Crystal record: Fe2Al2As2O9 (Pbam)

The starting structure is that of Bi2Al4O9 (Pbam), with the Al on one of its sites replaced by Fe, and Bi replaced by As.

Method
VASP relaxed the atoms and the lattice in PBE+U, with PBE PAW potentials (O, Al, Fe_pv, As), a 520 eV cutoff, Gaussian smearing of 0.05 eV, U = 5.3 eV on Fe d and 3×3×4 k-points along the computed cell's own vectors. r2SCAN was run once at that geometry, with no U, from the same starting spins. The spins are collinear and spin–orbit coupling is left out, so no moment has an orbital part. An atom's moment is the part within a sphere round it, so the atoms' moments needn't add up to the cell's. In a test, such moments on V to Ni lay typically 0.2 to 0.4 μB from measured ordered moments. In a test, a search of spin orders like the one below ended with antiparallel spins for three in four known antiferromagnets, and with parallel ones for seven in eight ferromagnets.

Computing times, on virtual CPUs of a shared server
Method | k-points | Work | Runs | Total CPU time
PBE+U (VASP) | 3×3×4 | 1 cell of 30 atoms, relaxed | 6 | 2.9 h
r2SCAN (VASP) | 3×3×4 | 1 cell of 30 atoms, fixed geometry | 1 | 67 min
A total includes any relaxation, mostly from another method's geometry, and further runs for band edges, spin states, other properties or references, whose cells and meshes can differ.

The PBE+U formation energy is against the pure elements, each relaxed by the same method but with no U on Fe. It includes the fitted corrections of Wang et al. (2021) that the Materials Project uses: −0.687 eV for each O and −2.256 eV for each Fe. In a test on known compounds, such values lay typically 0.05 eV per atom from measured enthalpies, and over 0.18 in one case of ten. It doesn't show whether the crystal is stable against other compounds.

Results
Net spin moment of the 30-atom cell: PBE+U gives 0.00 μB, r2SCAN gives 0.00 μB
Formation energy: PBE+U gives −2.240 eV/atom
Volume: PBE+U gives 12.80 Å³ per atom

In PBE+U the state given has antiparallel spins that cancel, and a gap at the computed k-points. Its spins started with sizes of 5 μB on Fe. The crystal was first relaxed from a start with parallel spins, and two other patterns of signs were then tried at that geometry. The lower lay 14 meV per atom of Fe below the first state, so it was relaxed in its turn and is the one given. The first had parallel spins, with a net moment of 20.00 μB for this cell. An order that wasn't tried may lie lower. The relaxation kept the symmetry of the atoms and their starting spins. Any distortions of under 0.02 Å were then averaged out.

Structure
The crystal is orthorhombic (Pbam). Its 30-atom cell in POSCAR format:
Fe2Al2As2O9
1.0
7.9964 0 0
0 8.2579 0
0 0 5.8151
O Al Fe As
18 4 4 4
Direct
0.3471 0.9235 0
0.6529 0.0765 0
0.8471 0.5765 0
0.1529 0.4235 0
0.3595 0.9086 0.5
0.6405 0.0914 0.5
0.8595 0.5914 0.5
0.1405 0.4086 0.5
0.8654 0.2807 0.2403
0.1346 0.7193 0.2403
0.3654 0.2193 0.7597
0.6346 0.7807 0.7597
0 0 0.5
0.5 0.5 0.5
0.3654 0.2193 0.2403
0.6346 0.7807 0.2403
0.8654 0.2807 0.7597
0.1346 0.7193 0.7597
0.1459 0.8473 0.5
0.8541 0.1527 0.5
0.6459 0.6527 0.5
0.3541 0.3473 0.5
0 0.5 0.2577
0.5 0 0.7423
0 0.5 0.7423
0.5 0 0.2577
0.2886 0.7072 0
0.7114 0.2928 0
0.7886 0.7928 0
0.2114 0.2072 0

Spin moments in μB, in the same order of atoms:
PBE+U: −0.13 −0.13 0.13 0.13 −0.21 −0.21 0.21 0.21 0.06 0.06 −0.06 −0.06 0.00 0.00 −0.06 −0.06 0.06 0.06 0.00 0.00 0.00 0.00 4.31 −4.31 4.31 −4.31 0.00 0.00 0.00 0.00
r2SCAN: −0.17 −0.17 0.17 0.17 −0.27 −0.27 0.27 0.27 0.07 0.07 −0.07 −0.07 0.00 0.00 −0.07 −0.07 0.07 0.07 0.00 0.00 0.00 0.00 4.14 −4.14 4.14 −4.14 −0.01 −0.01 0.01 0.01